Relaxed structures: InSc3O6

Biaxial strain was applied to InSc3O6 in the (010) plane. Positive strain is tensile. Indices refer to the conventional cell of the ordered crystal (Cm). The atoms and the rest of the lattice relaxed, so that the only stress is the imposed one.

InSc3O6 (Cm), +1.2% biaxial strain in the (010) plane, relaxed in PBE (Quantum ESPRESSO):
{"group": "Cm", "cell": {"a": 12.142, "b": 3.184, "c": 6.925, "beta": 106.56}, "sites": [["In", "2a", 0.3611, 0.5, 0.176], ["O", "2a", 0.0298, 0.5, 0.7873], ["O", "2a", 0.1614, 0, 0.5296], ["O", "2a", 0.2038, 0, 0.1424], ["O", "2a", 0.2902, 0.5, 0.8505], ["O", "2a", 0.3402, 0.5, 0.4785], ["O", "2a", 0.4768, 0, 0.2108], ["Sc", "2a", 0.1354, 0, 0.8194], ["Sc", "2a", 0.1483, 0.5, 0.3325], ["Sc", "2a", 0.353, 0, 0.6729]]}

InSc3O6 (Cm), +2.4% biaxial strain in the (010) plane, relaxed in PBE (Quantum ESPRESSO):
{"group": "Cm", "cell": {"a": 12.286, "b": 3.164, "c": 7.007, "beta": 106.56}, "sites": [["In", "2a", 0.3602, 0.5, 0.1763], ["O", "2a", 0.0301, 0.5, 0.7852], ["O", "2a", 0.1622, 0, 0.5299], ["O", "2a", 0.2038, 0, 0.142], ["O", "2a", 0.2905, 0.5, 0.8511], ["O", "2a", 0.339, 0.5, 0.4782], ["O", "2a", 0.4768, 0, 0.2137], ["Sc", "2a", 0.1362, 0, 0.8186], ["Sc", "2a", 0.148, 0.5, 0.333], ["Sc", "2a", 0.3531, 0, 0.6722]]}

InSc3O6 (Cm), +3.6% biaxial strain in the (010) plane, relaxed in PBE (Quantum ESPRESSO):
{"group": "Cm", "cell": {"a": 12.43, "b": 3.146, "c": 7.089, "beta": 106.56}, "sites": [["In", "2a", 0.3593, 0.5, 0.1765], ["O", "2a", 0.0306, 0.5, 0.7833], ["O", "2a", 0.1628, 0, 0.5297], ["O", "2a", 0.2043, 0, 0.1419], ["O", "2a", 0.2906, 0.5, 0.8512], ["O", "2a", 0.3381, 0.5, 0.4785], ["O", "2a", 0.4767, 0, 0.2161], ["Sc", "2a", 0.1369, 0, 0.8176], ["Sc", "2a", 0.1476, 0.5, 0.3336], ["Sc", "2a", 0.3532, 0, 0.6716]]}

InSc3O6 (Cm), +3.6% biaxial strain in the (010) plane, other dimensions held, relaxed in PBE (Quantum ESPRESSO):
{"group": "Cm", "cell": {"a": 12.43, "b": 3.206, "c": 7.089, "beta": 106.56}, "sites": [["In", "2a", 0.3602, 0.5, 0.1758], ["O", "2a", 0.0311, 0.5, 0.7819], ["O", "2a", 0.1635, 0, 0.5298], ["O", "2a", 0.2031, 0, 0.1408], ["O", "2a", 0.2918, 0.5, 0.8516], ["O", "2a", 0.3375, 0.5, 0.4781], ["O", "2a", 0.4762, 0, 0.2188], ["Sc", "2a", 0.1359, 0, 0.8186], ["Sc", "2a", 0.1478, 0.5, 0.3351], ["Sc", "2a", 0.3527, 0, 0.6695]]}
